Relaxed structures: AgCl

In AgCl, one Ag atom in 16 was replaced by K, Ni or Cd. All runs used one cell of 32 atoms, in which the atoms and the lattice relaxed.

K substituting for Ag in AgCl (Fm-3m), 1 in 16, relaxed in PBEsol (VASP):
32
Lattice="-5.489 -5.4889 5.4897 -5.4999 5.4888 -5.5008 5.4889 -5.4886 -5.4895" pbc="T T T"
Ag -0.009 -2.76 -8.21
Cl 2.755 -2.773 -8.186
Cl 0.066 -0.12 -8.067
Ag -0.012 -5.475 -5.498
K 5.462 -5.466 -5.472
Ag -2.729 -2.739 -5.518
Ag -2.751 2.736 -5.502
Cl 0.032 -2.741 -5.387
Cl -2.743 -0.043 -5.443
Cl 2.747 -8.125 -2.759
Cl -0.069 -5.53 -2.765
Cl 2.837 -2.871 -2.842
Cl -2.811 -2.765 -2.768
Ag -0.003 -2.755 -2.757
Ag -2.769 -0.019 -2.768
Cl -5.555 0.105 -2.772
Ag -2.741 -5.509 -2.74
Ag 2.7 -5.486 -2.71
Ag -5.478 -2.698 -2.748
Cl 0.124 -2.895 -0.128
Cl -5.612 -2.742 -0.05
Cl -2.932 -0.117 -0.082
Cl -8.09 0.042 -0.075
Ag -2.76 -8.185 -0.028
Cl -0.019 -8.047 0.013
Ag -5.501 -5.475 -0.007
Ag 0.005 -5.474 -0.012
Cl -2.737 -5.385 0.042
Ag -2.786 -2.759 -0.009
Cl -5.427 -5.452 2.582
Ag -2.741 -5.517 2.734
Ag -5.479 -2.741 2.712

Ni substituting for Ag in AgCl (Fm-3m), 1 in 16, spin-polarized, relaxed in PBEsol (VASP):
{"group": "Im-3", "cell": {"a": 10.854}, "sites": [["Ag", "6b", 0, 0, 0.5], ["Ag", "24g", 0, 0.2468, 0.2508], ["Cl", "8c", 0.25, 0.25, 0.25], ["Cl", "12d", 0, 0, 0.2273], ["Cl", "12e", 0, 0.268, 0.5], ["Ni", "2a", 0, 0, 0]]}
